Relaxed structures: ZrTiPd2Sn2

The amount of Cu in ZrTiPd2Sn2 was varied, by putting it in place of one Pd atom in cells of 24 and 12 atoms. In each cell the atoms and the lattice relaxed.

Cu substituting for Pd in ZrTiPd2Sn2 (P-4m2), 12.5% Cu, relaxed in PBEsol (VASP):
{"group": "Imm2", "cell": {"a": 8.767, "b": 8.79, "c": 12.422}, "sites": [["Cu", "2a", 0, 0, 0.6221], ["Pd", "2a", 0, 0, 0.1218], ["Pd", "2b", 0, 0.5, 0.1199], ["Pd", "2b", 0, 0.5, 0.6215], ["Pd", "8e", 0.2491, 0.2505, 0.8788], ["Sn", "4c", 0.2439, 0, 0.5021], ["Sn", "4c", 0.2496, 0, 0.9999], ["Sn", "4d", 0, 0.2467, 0.7476], ["Sn", "4d", 0, 0.2505, 0.2499], ["Ti", "4d", 0, 0.2498, 0.0005], ["Ti", "4d", 0, 0.2504, 0.5], ["Zr", "4c", 0.2489, 0, 0.7495], ["Zr", "4c", 0.2497, 0, 0.2502]]}

Cu substituting for Pd in ZrTiPd2Sn2 (P-4m2), 25% Cu, relaxed in PBEsol (VASP):
12
Lattice="-0.017 0 6.1913 -6.1913 0 0.017 3.0872 -6.19 3.0872" pbc="T T T"
Pd -1.552 -1.595 1.552
Zr -3.101 -6.185 3.108
Sn -0.032 -6.158 3.119
Ti -0.004 -3.107 3.091
Sn -3.057 -3.12 3.151
Cu -1.561 -4.615 4.648
Pd -4.656 -1.595 4.656
Sn -0.064 -3.12 6.144
Sn -3.089 -6.158 6.177
Zr -0.021 -6.185 6.188
Ti -3.117 -3.107 6.204
Pd 1.527 -4.578 7.735

Cu substituting for Pd in ZrTiPd2Sn2 (P-4m2), 25% Cu, relaxed in r2SCAN (GPAW):
12
Lattice="-0.0181 0 6.2361 -6.2361 0 0.0181 3.109 -6.2347 3.109" pbc="T T T"
Pd -1.564 -1.607 1.564
Zr -3.125 -6.23 3.129
Sn -0.034 -6.199 3.143
Ti -0.004 -3.129 3.113
Sn -3.078 -3.144 3.177
Cu -1.573 -4.649 4.682
Pd -4.691 -1.607 4.691
Sn -3.111 -6.199 6.22
Zr -0.02 -6.23 6.234
Sn -0.068 -3.144 6.187
Ti -3.141 -3.129 6.25
Pd 1.536 -4.61 7.791
